Orthorhombic Sr2HfSnO6 from first principles

Sr2HfSnO6 was derived from Sr2HfZrO6 (C2/m; itself made from SrZrO3 by substitution) by rearranging the Zr and Hf atoms into a pattern of space group Pmna, then replacing Zr by Sn.

PBEsol: plane-wave DFT (VASP), gave the structure
HSE06@PBE: hybrid DFT (GPAW), at the PBEsol geometry
MACE-MPA-0: machine-learned potential, relaxed for itself

Computing times, on virtual CPUs of a shared server
Method | k-points | One run
PBEsol (VASP) | 4×3×4 | not given
r2SCAN (VASP) | 4×3×4 | not given
HSE06@PBE (GPAW) | 2×2×2 | 3 min on 8 CPUs
MACE-MPA-0 | n/a | under 1 s on 1 CPU
One run is the wall time to compute the 20-atom cell from scratch, at fixed geometry with those k-points, plus any analysis of its bands, orbitals and charges, which differs between methods.

The crystal is orthorhombic (Pmna). Its primitive cell in POSCAR format:
Sr2HfSnO6
1.0
0 -5.7463 0
6.5536 0 4.6853
-3.3593 0 4.6988
O Sr Sn Hf
12 4 2 2
Direct
0 0.7498 0.0754
0.5 0.2486 0.5754
0 0.2486 0.9243
0.5 0.7498 0.4243
0.25 0.46 0.2498
0.75 0.9528 0.7498
0.25 0.5383 0.7498
0.75 0.0455 0.2498
0.75 0.46 0.2498
0.25 0.9528 0.7498
0.75 0.5383 0.7498
0.25 0.0455 0.2498
0 0.7494 0.5093
0.5 0.2489 0.0093
0 0.2489 0.4904
0.5 0.7494 0.9904
0 0.9992 0.9998
0.5 0.9992 0.4998
0.5 0.4992 0.4998
0 0.4992 0.9998

At 0 K, MACE-MPA-0 finds it unstable, with imaginary vibration at the zone centre (down to 64i cm⁻¹).

Property | PBEsol | HSE06@PBE | MACE-MPA-0
Band gap (eV) | 2.82 | 4.52 | n/a
Formation energy (eV/atom) | −2.934 | n/a | −2.969
Volume per atom (Å³) | 13.37 | n/a | 13.80
Harmonic-mean electron mass (m_e) | 0.390 | n/a | n/a

In PBEsol the gap is direct in this ordered cell; the valence edge is mainly O p.